Orthorhombic RuCo2PtRh2Al6 from first principles

This crystal was modelled from RuCo2Ni3Al6 (Pmm2; itself made from NiAl by substitution) by replacing 66.7% of the Ni by Rh in an ordered pattern, then replacing Ni by Pt.

How was it computed?
We optimised the atoms and lattice with plane-wave r2SCAN in our DFT code, keeping the symmetry. For comparison we relaxed it with the hybrid HSE06 (our DFT code).

Computing times, on virtual CPUs of a shared AMD EPYC server
Method | k-points | One run
r2SCAN (our DFT code) | 10×5×4 | 95 s on 1 CPU
r2SCAN (VASP) | 10×5×4 | not given
r2SCAN+rVV10 (our DFT code) | 10×5×4 | 52 s on 1 CPU
TM (VASP) | 10×5×4 | not given
HSE06 (our DFT code) | 10×5×4 | 94 s on 6 CPUs
HSEsol (our DFT code) | 10×5×4 | 1.7 min on 6 CPUs
One run is the wall time to compute the 12-atom cell from scratch, at fixed geometry with those k-points, plus any analysis of its bands, orbitals and charges, which differs between methods.

The properties listed below are for a state with no moment on Co. HSE06 tends to make a metal's bands too wide and its moments too large, so a GGA is often nearer to measurement. The density of states is a broadened average over interpolated bands, and can be 20% or more from the value at the Fermi level itself.

Where are the atoms?
The crystal is orthorhombic (Pmm2). Its primitive cell in JSON:
{"lattice_angstrom": [[2.984, 0.0, 0.0], [0.0, 5.8412, 0.0], [0.0, 0.0, 8.7778]], "species": ["Al", "Al", "Al", "Al", "Al", "Al", "Co", "Co", "Pt", "Rh", "Rh", "Ru"], "fractional": [[0.5, 0.7419, 0.8202], [0.5, 0.2581, 0.8202], [0.5, 0.7401, 0.5031], [0.5, 0.2599, 0.5031], [0.5, 0.738, 0.1771], [0.5, 0.262, 0.1771], [0.0, 0.5, 0.6628], [0.0, 0.5, 0.3381], [0.0, 0.0, 0.0016], [0.0, 0.5, 0.9993], [0.0, 0.0, 0.3324], [0.0, 0.0, 0.6651]]}

What does the calculation predict?
Formation energy (eV/atom): r2SCAN gives −0.878, HSE06 gives −0.957
Volume per atom (Å³): r2SCAN gives 12.75, HSE06 gives 12.63
Density of states within 0.4 eV of E_F (states/eV per atom): r2SCAN gives 0.33, HSE06 gives 0.23

It has no band gap in r2SCAN, and the states at the Fermi level are mainly Co d and Rh d. It has none in HSE06 or HSEsol either.

What is known of its stability?
At 0 K, the machine-learned potential PET-OMat-S finds no imaginary vibration in a supercell of 24 atoms.